Relaxed structures: SrNbNO2

A uniaxial stress strained SrNbNO2 along [110]. Positive strain is tensile. The atoms and the rest of the lattice relaxed, so that the only stress is the imposed one.

SrNbNO2 (I4cm), relaxed in r2SCAN+rVV10:
{"group": "I4cm", "cell": {"a": 5.564, "c": 8.561}, "sites": [["N", "4a", 0, 0, 0.025], ["Nb", "4a", 0, 0, 0.2386], ["O", "8c", 0.1981, 0.3019, 0.7689], ["Sr", "4b", 0, 0.5, 0.0019]]}

SrNbNO2 (I4cm), relaxed in r2SCAN0:
{"group": "I4cm", "cell": {"a": 5.552, "c": 8.595}, "sites": [["N", "4a", 0, 0, 0.0277], ["Nb", "4a", 0, 0, 0.2369], ["O", "8c", 0.204, 0.296, 0.7704], ["Sr", "4b", 0, 0.5, 0.4978]]}

SrNbNO2 (I4cm), -1% uniaxial strain along [110], relaxed in HSE06:
{"group": "Fmm2", "cell": {"a": 7.786, "b": 7.868, "c": 8.698}, "sites": [["N", "8b", 0.25, 0.25, 0.0287], ["Nb", "8b", 0.25, 0.25, 0.2362], ["O", "8c", 0, 0.2021, 0.2716], ["O", "8d", 0.2025, 0, 0.7698], ["Sr", "4a", 0, 0, 0.4971], ["Sr", "4a", 0, 0, 0.9968]]}

SrNbNO2 (I4cm), -1% uniaxial strain along [110], relaxed in PBEsol:
{"group": "Fmm2", "cell": {"a": 7.763, "b": 7.847, "c": 8.552}, "sites": [["N", "8b", 0.25, 0.25, 0.0239], ["Nb", "8b", 0.25, 0.25, 0.2395], ["O", "8c", 0, 0.1934, 0.269], ["O", "8d", 0.1942, 0, 0.7676], ["Sr", "4a", 0, 0, 0.0034], ["Sr", "4a", 0, 0, 0.5033]]}

SrNbNO2 (I4cm), -1% uniaxial strain along [110], relaxed in r2SCAN:
{"group": "Fmm2", "cell": {"a": 7.808, "b": 7.89, "c": 8.683}, "sites": [["N", "8b", 0.25, 0.25, 0.0272], ["Nb", "8b", 0.25, 0.25, 0.2371], ["O", "8c", 0, 0.1983, 0.2706], ["O", "8d", 0.1988, 0, 0.7689], ["Sr", "4a", 0, 0, 0.4995], ["Sr", "4a", 0, 0, 0.9995]]}

SrNbNO2 (I4cm), -1% uniaxial strain along [110], relaxed in r2SCAN+rVV10:
{"group": "Fmm2", "cell": {"a": 7.789, "b": 7.874, "c": 8.605}, "sites": [["N", "8b", 0.25, 0.25, 0.0255], ["Nb", "8b", 0.25, 0.25, 0.2381], ["O", "8c", 0, 0.196, 0.2698], ["O", "8d", 0.1967, 0, 0.7682], ["Sr", "4a", 0, 0, 0.0018], ["Sr", "4a", 0, 0, 0.5016]]}

SrNbNO2 (I4cm), -1% uniaxial strain along [110], relaxed in r2SCAN0:
{"group": "Fmm2", "cell": {"a": 7.772, "b": 7.856, "c": 8.648}, "sites": [["N", "8b", 0.25, 0.25, 0.0283], ["Nb", "8b", 0.25, 0.25, 0.2363], ["O", "8c", 0, 0.2022, 0.2716], ["O", "8d", 0.2026, 0, 0.7697], ["Sr", "4a", 0, 0, 0.4975], ["Sr", "4a", 0, 0, 0.9974]]}

SrNbNO2 (I4cm), -0.5% uniaxial strain along [110], relaxed in HSE06:
{"group": "Fmm2", "cell": {"a": 7.826, "b": 7.866, "c": 8.669}, "sites": [["N", "8b", 0.25, 0.25, 0.0284], ["Nb", "8b", 0.25, 0.25, 0.2366], ["O", "8c", 0, 0.2031, 0.271], ["O", "8d", 0.2032, 0, 0.7702], ["Sr", "4a", 0, 0, 0.4972], ["Sr", "4a", 0, 0, 0.9971]]}

SrNbNO2 (I4cm), -0.5% uniaxial strain along [110], relaxed in PBEsol:
{"group": "Fmm2", "cell": {"a": 7.802, "b": 7.846, "c": 8.527}, "sites": [["N", "8b", 0.25, 0.25, 0.0235], ["Nb", "8b", 0.25, 0.25, 0.2398], ["O", "8c", 0, 0.1946, 0.2686], ["O", "8d", 0.195, 0, 0.7679], ["Sr", "4a", 0, 0, 0.0035], ["Sr", "4a", 0, 0, 0.5034]]}

SrNbNO2 (I4cm), -0.5% uniaxial strain along [110], relaxed in r2SCAN:
{"group": "Fmm2", "cell": {"a": 7.847, "b": 7.888, "c": 8.657}, "sites": [["N", "8b", 0.25, 0.25, 0.0269], ["Nb", "8b", 0.25, 0.25, 0.2374], ["O", "8c", 0, 0.1992, 0.27], ["O", "8d", 0.1995, 0, 0.7692], ["Sr", "4a", 0, 0, 0.4997], ["Sr", "4a", 0, 0, 0.9997]]}

SrNbNO2 (I4cm), -0.5% uniaxial strain along [110], relaxed in r2SCAN+rVV10:
{"group": "Fmm2", "cell": {"a": 7.829, "b": 7.871, "c": 8.583}, "sites": [["N", "8b", 0.25, 0.25, 0.0252], ["Nb", "8b", 0.25, 0.25, 0.2384], ["O", "8c", 0, 0.1971, 0.2693], ["O", "8d", 0.1974, 0, 0.7686], ["Sr", "4a", 0, 0, 0.0018], ["Sr", "4a", 0, 0, 0.5018]]}

SrNbNO2 (I4cm), -0.5% uniaxial strain along [110], relaxed in r2SCAN0:
{"group": "Fmm2", "cell": {"a": 7.812, "b": 7.854, "c": 8.62}, "sites": [["N", "8b", 0.25, 0.25, 0.028], ["Nb", "8b", 0.25, 0.25, 0.2366], ["O", "8c", 0, 0.2031, 0.271], ["O", "8d", 0.2033, 0, 0.77], ["Sr", "4a", 0, 0, 0.4977], ["Sr", "4a", 0, 0, 0.9976]]}

SrNbNO2 (I4cm), +0.5% uniaxial strain along [110], relaxed in HSE06:
{"group": "Fmm2", "cell": {"a": 7.862, "b": 7.904, "c": 8.613}, "sites": [["N", "8b", 0.25, 0.25, 0.4723], ["Nb", "8b", 0.25, 0.25, 0.2628], ["O", "8c", 0, 0.2044, 0.2292], ["O", "8d", 0.2046, 0, 0.7301], ["Sr", "4a", 0, 0, 0.0022], ["Sr", "4a", 0, 0, 0.5023]]}

SrNbNO2 (I4cm), +0.5% uniaxial strain along [110], relaxed in PBEsol:
{"group": "Fmm2", "cell": {"a": 7.838, "b": 7.881, "c": 8.489}, "sites": [["N", "8b", 0.25, 0.25, 0.4769], ["Nb", "8b", 0.25, 0.25, 0.2596], ["O", "8c", 0, 0.1962, 0.2315], ["O", "8d", 0.1966, 0, 0.7322], ["Sr", "4a", 0, 0, 0.4963], ["Sr", "4a", 0, 0, 0.9964]]}

SrNbNO2 (I4cm), +0.5% uniaxial strain along [110], relaxed in r2SCAN:
{"group": "Fmm2", "cell": {"a": 7.883, "b": 7.926, "c": 8.608}, "sites": [["N", "8b", 0.25, 0.25, 0.4737], ["Nb", "8b", 0.25, 0.25, 0.262], ["O", "8c", 0, 0.2009, 0.2301], ["O", "8d", 0.2011, 0, 0.7309], ["Sr", "4a", 0, 0, 0.4999], ["Sr", "4a", 0, 0, 0]]}

SrNbNO2 (I4cm), +0.5% uniaxial strain along [110], relaxed in r2SCAN+rVV10:
{"group": "Fmm2", "cell": {"a": 7.865, "b": 7.907, "c": 8.54}, "sites": [["N", "8b", 0.25, 0.25, 0.4753], ["Nb", "8b", 0.25, 0.25, 0.2611], ["O", "8c", 0, 0.1988, 0.2308], ["O", "8d", 0.1991, 0, 0.7315], ["Sr", "4a", 0, 0, 0.4979], ["Sr", "4a", 0, 0, 0.9981]]}

SrNbNO2 (I4cm), +0.5% uniaxial strain along [110], relaxed in r2SCAN0:
{"group": "Fmm2", "cell": {"a": 7.848, "b": 7.89, "c": 8.572}, "sites": [["N", "8b", 0.25, 0.25, 0.4726], ["Nb", "8b", 0.25, 0.25, 0.2628], ["O", "8c", 0, 0.2048, 0.2292], ["O", "8d", 0.205, 0, 0.7301], ["Sr", "4a", 0, 0, 0.002], ["Sr", "4a", 0, 0, 0.502]]}

SrNbNO2 (I4cm), +1% uniaxial strain along [110], relaxed in HSE06:
{"group": "Fmm2", "cell": {"a": 7.86, "b": 7.943, "c": 8.589}, "sites": [["N", "8b", 0.25, 0.25, 0.4726], ["Nb", "8b", 0.25, 0.25, 0.2625], ["O", "8c", 0, 0.2052, 0.2288], ["O", "8d", 0.2056, 0, 0.7306], ["Sr", "4a", 0, 0, 0.0021], ["Sr", "4a", 0, 0, 0.5022]]}

SrNbNO2 (I4cm), +1% uniaxial strain along [110], relaxed in PBEsol:
{"group": "Fmm2", "cell": {"a": 7.835, "b": 7.92, "c": 8.47}, "sites": [["N", "8b", 0.25, 0.25, 0.4772], ["Nb", "8b", 0.25, 0.25, 0.2594], ["O", "8c", 0, 0.1968, 0.2312], ["O", "8d", 0.1976, 0, 0.7326], ["Sr", "4a", 0, 0, 0.4962], ["Sr", "4a", 0, 0, 0.9965]]}

SrNbNO2 (I4cm), +1% uniaxial strain along [110], relaxed in r2SCAN:
{"group": "Fmm2", "cell": {"a": 7.881, "b": 7.965, "c": 8.586}, "sites": [["N", "8b", 0.25, 0.25, 0.474], ["Nb", "8b", 0.25, 0.25, 0.2617], ["O", "8c", 0, 0.2016, 0.2298], ["O", "8d", 0.2021, 0, 0.7313], ["Sr", "4a", 0, 0, 0.4998], ["Sr", "4a", 0, 0, 0.9999]]}

SrNbNO2 (I4cm), +1% uniaxial strain along [110], relaxed in r2SCAN+rVV10:
{"group": "Fmm2", "cell": {"a": 7.861, "b": 7.947, "c": 8.521}, "sites": [["N", "8b", 0.25, 0.25, 0.4755], ["Nb", "8b", 0.25, 0.25, 0.2608], ["O", "8c", 0, 0.1994, 0.2305], ["O", "8d", 0.2001, 0, 0.7319], ["Sr", "4a", 0, 0, 0.4978], ["Sr", "4a", 0, 0, 0.9982]]}

SrNbNO2 (I4cm), +1% uniaxial strain along [110], relaxed in r2SCAN0:
{"group": "Fmm2", "cell": {"a": 7.845, "b": 7.929, "c": 8.55}, "sites": [["N", "8b", 0.25, 0.25, 0.4728], ["Nb", "8b", 0.25, 0.25, 0.2626], ["O", "8c", 0, 0.2056, 0.2288], ["O", "8d", 0.206, 0, 0.7305], ["Sr", "4a", 0, 0, 0.002], ["Sr", "4a", 0, 0, 0.502]]}

SrNbNO2 (I4cm), +1% uniaxial strain along [110], other dimensions held, relaxed in HSE06:
{"group": "Fmm2", "cell": {"a": 7.865, "b": 7.943, "c": 8.641}, "sites": [["N", "8b", 0.25, 0.25, 0.4716], ["Nb", "8b", 0.25, 0.25, 0.263], ["O", "8c", 0, 0.2068, 0.2282], ["O", "8d", 0.2071, 0, 0.7299], ["Sr", "4a", 0, 0, 0.0038], ["Sr", "4a", 0, 0, 0.504]]}

SrNbNO2 (I4cm), +1% uniaxial strain along [110], other dimensions held, relaxed in PBEsol:
{"group": "Fmm2", "cell": {"a": 7.842, "b": 7.92, "c": 8.509}, "sites": [["N", "8b", 0.25, 0.25, 0.4765], ["Nb", "8b", 0.25, 0.25, 0.2599], ["O", "8c", 0, 0.1973, 0.231], ["O", "8d", 0.1979, 0, 0.7323], ["Sr", "4a", 0, 0, 0.4969], ["Sr", "4a", 0, 0, 0.9971]]}

SrNbNO2 (I4cm), +1% uniaxial strain along [110], other dimensions held, relaxed in r2SCAN:
{"group": "Fmm2", "cell": {"a": 7.886, "b": 7.965, "c": 8.629}, "sites": [["N", "8b", 0.25, 0.25, 0.4732], ["Nb", "8b", 0.25, 0.25, 0.2621], ["O", "8c", 0, 0.2022, 0.2295], ["O", "8d", 0.2026, 0, 0.731], ["Sr", "4a", 0, 0, 0.0009], ["Sr", "4a", 0, 0, 0.5008]]}

SrNbNO2 (I4cm), +1% uniaxial strain along [110], other dimensions held, relaxed in r2SCAN+rVV10:
{"group": "Fmm2", "cell": {"a": 7.868, "b": 7.947, "c": 8.56}, "sites": [["N", "8b", 0.25, 0.25, 0.4748], ["Nb", "8b", 0.25, 0.25, 0.2613], ["O", "8c", 0, 0.2, 0.2302], ["O", "8d", 0.2005, 0, 0.7316], ["Sr", "4a", 0, 0, 0.4987], ["Sr", "4a", 0, 0, 0.9989]]}

SrNbNO2 (I4cm), +1% uniaxial strain along [110], other dimensions held, relaxed in r2SCAN0:
{"group": "Fmm2", "cell": {"a": 7.851, "b": 7.929, "c": 8.599}, "sites": [["N", "8b", 0.25, 0.25, 0.4719], ["Nb", "8b", 0.25, 0.25, 0.2631], ["O", "8c", 0, 0.2069, 0.2283], ["O", "8d", 0.2072, 0, 0.7299], ["Sr", "4a", 0, 0, 0.0035], ["Sr", "4a", 0, 0, 0.5036]]}
